Relaxed structures: EuMnCoAs2

A uniaxial stress strained EuMnCoAs2 along [110]. Positive strain is tensile. The atoms and the rest of the lattice relaxed, so that the only stress is the imposed one.

EuMnCoAs2 (I-4m2), -2.4% uniaxial strain along [110], spin-polarized, relaxed in PBEsol:
{"group": "F222", "cell": {"a": 5.424, "b": 5.549, "c": 10.773}, "sites": [["As", "8g", 0, 0, 0.3626], ["Co", "4c", 0.25, 0.25, 0.25], ["Eu", "4a", 0, 0, 0], ["Mn", "4d", 0.25, 0.25, 0.75]]}

EuMnCoAs2 (I-4m2), -1.2% uniaxial strain along [110], spin-polarized, relaxed in PBEsol:
{"group": "F222", "cell": {"a": 5.491, "b": 5.556, "c": 10.635}, "sites": [["As", "8g", 0, 0, 0.3626], ["Co", "4c", 0.25, 0.25, 0.25], ["Eu", "4a", 0, 0, 0], ["Mn", "4d", 0.25, 0.25, 0.75]]}

EuMnCoAs2 (I-4m2), +1.2% uniaxial strain along [110], spin-polarized, relaxed in PBEsol:
{"group": "F222", "cell": {"a": 5.555, "b": 5.624, "c": 10.441}, "sites": [["As", "8g", 0, 0, 0.3626], ["Co", "4d", 0.25, 0.25, 0.75], ["Eu", "4a", 0, 0, 0], ["Mn", "4c", 0.25, 0.25, 0.25]]}

EuMnCoAs2 (I-4m2), +2.4% uniaxial strain along [110], spin-polarized, relaxed in PBEsol:
{"group": "F222", "cell": {"a": 5.551, "b": 5.691, "c": 10.367}, "sites": [["As", "8g", 0, 0, 0.3624], ["Co", "4d", 0.25, 0.25, 0.75], ["Eu", "4a", 0, 0, 0], ["Mn", "4c", 0.25, 0.25, 0.25]]}

EuMnCoAs2 (I-4m2), +2.4% uniaxial strain along [110], other dimensions held, spin-polarized, relaxed in PBEsol:
{"group": "F222", "cell": {"a": 5.557, "b": 5.691, "c": 10.528}, "sites": [["As", "8g", 0, 0, 0.3613], ["Co", "4d", 0.25, 0.25, 0.75], ["Eu", "4a", 0, 0, 0], ["Mn", "4c", 0.25, 0.25, 0.25]]}
